Crystal record: EuIr2SiGe (P4/nmm)

The starting structure is that of SmIr2Ge2 (P4/nmm), with Sm replaced by Eu, and the Ge on one of its sites replaced by Si.

Method
VASP relaxed the atoms and the lattice in PBE+U, with PBE PAW potentials (Si, Ge_d, Eu, Ir), a 520 eV cutoff, Gaussian smearing of 0.1 eV, U = 6 eV on Eu f and 6×6×3 k-points along the computed cell's own vectors. The spins are collinear and spin–orbit coupling is left out, so no moment has an orbital part. An atom's moment is the part within a sphere round it, so the atoms' moments needn't add up to the cell's. In a test, a search of spin orders like the one below ended with antiparallel spins for three in four known antiferromagnets, and with parallel ones for seven in eight ferromagnets.

Computing times, on virtual CPUs of a shared Intel Xeon server
Method | k-points | Work | Runs | Total CPU time
PBE+U (VASP) | 6×6×3 | 1 cell of 10 atoms, relaxed | 7 | 25 h
A total includes any relaxation, mostly from another method's geometry, and further runs for band edges, spin states, other properties or references, whose cells and meshes can differ.

The PBE+U formation energy is against the pure elements, each relaxed by the same method, and has no fitted corrections. In a test on known compounds, such values lay typically 0.05 eV per atom from measured enthalpies, and over 0.18 in one case of ten. It doesn't show whether the crystal is stable against other compounds.

Structure
The crystal is tetragonal, P4/nmm (No. 129, origin choice 1), with a = 4.234 Å, c = 10.240 Å. These and the sites are of the conventional cell, and the computed one has 10 atoms.

Element | Site | Position | Spin moment in PBE+U (μB)
Si | 2b | 0, 0, 1/2 | −0.01
Ge | 2c | 1/2, 0, 0.1311 | 0.00
Eu | 2c | 0, 1/2, 0.2548 | 6.67
Ir | 2a | 0, 0, 0 | −0.02
Ir | 2c | 1/2, 0, 0.3825 | −0.03

Results
Net spin moment of the 10-atom cell: PBE+U gives 13.98 μB
Formation energy: PBE+U gives −0.730 eV/atom
Volume: PBE+U gives 18.36 Å³ per atom

In PBE+U the state given has parallel spins, and no gap or one of under 0.1 eV. Its spins started with sizes of 7 μB on Eu. The crystal was first relaxed from a start with parallel spins, and two other patterns of signs were then tried at that geometry. The first state is the one given. The nearest other had antiparallel spins that cancel, and lay within 1 meV per atom of Eu of it, above or below. So small a difference leaves the true order open. The relaxation kept the symmetry of the atoms and their starting spins. Any distortions of under 0.02 Å were then averaged out.